MgHg2Zn2Se5 (C2221)

MgHg2Zn2Se5 was modelled from MgHg2Zn2Te5 (I-4m2; itself made from MgHg4Te5 by substitution) by rearranging the Mg and Zn atoms into a pattern of space group C2221, then replacing Te by Se.

Structure relaxed by HSE06 in the program VASP. Relaxed separately: r2SCAN (VASP).

Computing times, on virtual CPUs of a shared Intel Xeon server
Method | k-points | One run
HSE06 (VASP) | 2×2×2 | not given
r2SCAN (VASP) | 4×4×4 | not given
GLLB-SC (GPAW) | 4×4×4 | 7.1 min on 6 CPUs
revPBE0 (VASP) | 2×2×2 | not given
One run is the wall time to compute the 20-atom cell from scratch, at fixed geometry with those k-points, plus any analysis of its bands, orbitals and charges, which differs between methods. Semilocal runs correct the energies, forces and stresses of HSE06 (VASP) for a coarse k-mesh, and a single run's time leaves them out.

Spin-orbit coupling is left out of the properties listed below, though the crystal holds Hg. The HSE06 k-mesh is coarse, which can put its gap about 0.1 eV off.

The crystal is orthorhombic (C2221). Its primitive cell in POSCAR format:
MgHg2Zn2Se5
1.0
-4.1926 4.1926 0
-4.1945 -4.1945 0
2.0972 2.0972 14.8997
Zn Mg Se Hg
4 2 10 4
Direct
0 0.5001 0.0003
0.5 0.9999 0.9997
0 0.9069 0.8139
0.5 0.5931 0.1861
0.5 0.4068 0.8135
0 0.0932 0.1865
0.75 0.0032 0.5
0.25 0.4968 0.5
0.7443 0.3984 0.2807
0.2557 0.8823 0.2807
0.7428 0.7888 0.0911
0.2572 0.3023 0.0911
0.7572 0.1977 0.9089
0.2428 0.7112 0.9089
0.7557 0.6177 0.7193
0.2443 0.1016 0.7193
0 0.3055 0.6109
0.5 0.804 0.6081
0.5 0.1945 0.3891
0 0.696 0.3919

At 0 K, the machine-learned potential PET-OMat-S finds no imaginary vibration in a supercell of 80 atoms.

Property | Method and value
Band gap (eV) | HSE06 gives 1.17, r2SCAN gives 0.68
Formation energy (eV/atom) | HSE06 gives −0.740, r2SCAN gives −0.710
Volume per atom (Å³) | HSE06 gives 26.20, r2SCAN gives 26.05

In HSE06 the gap is direct; the valence edge is mainly Se p. revPBE0 typically makes a semiconductor's gap 0.6 eV too wide. The hybrid revPBE0 in the program VASP disagrees on the band gap, giving 1.82 eV. LDA in the program GPAW disagrees on the band gap, giving 0.14 eV.